Relaxed structures: MgAg2GeO4

In MgAg2GeO4, every O atom was replaced by S or Se. Each began in the structure of MgAg2GeO4, and the atoms and the lattice relaxed within its symmetry.

MgAg2GeO4 (I-4), relaxed in r2SCAN+D3(BJ)-ATM (our DFT code):
{"group": "I-4", "cell": {"a": 5.045, "c": 8.552}, "sites": [["Ag", "2a", 0, 0, 0], ["Ag", "2d", 0, 0.5, 0.75], ["Ge", "2c", 0, 0.5, 0.25], ["Mg", "2b", 0, 0, 0.5], ["O", "8g", 0.1631, 0.2664, 0.3678]]}

MgAg2GeO4 (I-4), relaxed in LDA (CP2K):
{"group": "I-4", "cell": {"a": 4.922, "c": 8.682}, "sites": [["Ag", "2a", 0, 0, 0], ["Ag", "2d", 0, 0.5, 0.75], ["Ge", "2c", 0, 0.5, 0.25], ["Mg", "2b", 0, 0, 0.5], ["O", "8g", 0.1701, 0.2679, 0.366]]}

MgAg2GeS4 (I-4), relaxed in r2SCAN (our DFT code):
{"group": "I-4", "cell": {"a": 5.753, "c": 10.812}, "sites": [["Ag", "2a", 0, 0, 0], ["Ag", "2d", 0, 0.5, 0.75], ["Ge", "2c", 0, 0.5, 0.25], ["Mg", "2b", 0, 0, 0.5], ["S", "8g", 0.2171, 0.2689, 0.3685]]}

MgAg2GeS4 (I-4), relaxed in r2SCAN+D3(BJ)-ATM (our DFT code):
{"group": "I-4", "cell": {"a": 5.728, "c": 10.762}, "sites": [["Ag", "2a", 0, 0, 0], ["Ag", "2d", 0, 0.5, 0.75], ["Ge", "2c", 0, 0.5, 0.25], ["Mg", "2b", 0, 0, 0.5], ["S", "8g", 0.2176, 0.2685, 0.3687]]}

MgAg2GeSe4 (I-4), relaxed in r2SCAN (our DFT code):
{"group": "I-4", "cell": {"a": 6.027, "c": 11.382}, "sites": [["Ag", "2a", 0, 0, 0], ["Ag", "2d", 0, 0.5, 0.75], ["Ge", "2c", 0, 0.5, 0.25], ["Mg", "2b", 0, 0, 0.5], ["Se", "8g", 0.2242, 0.267, 0.3698]]}

MgAg2GeSe4 (I-4), relaxed in r2SCAN+D3(BJ)-ATM (our DFT code):
{"group": "I-4", "cell": {"a": 6.001, "c": 11.323}, "sites": [["Ag", "2a", 0, 0, 0], ["Ag", "2d", 0, 0.5, 0.75], ["Ge", "2c", 0, 0.5, 0.25], ["Mg", "2b", 0, 0, 0.5], ["Se", "8g", 0.2246, 0.2666, 0.37]]}

MgAg2GeSe4 (I-4), relaxed in LDA (CP2K):
{"group": "I-4", "cell": {"a": 5.876, "c": 11.424}, "sites": [["Ag", "2a", 0, 0, 0], ["Ag", "2d", 0, 0.5, 0.75], ["Ge", "2c", 0, 0.5, 0.25], ["Mg", "2b", 0, 0, 0.5], ["Se", "8g", 0.2333, 0.7336, 0.1309]]}
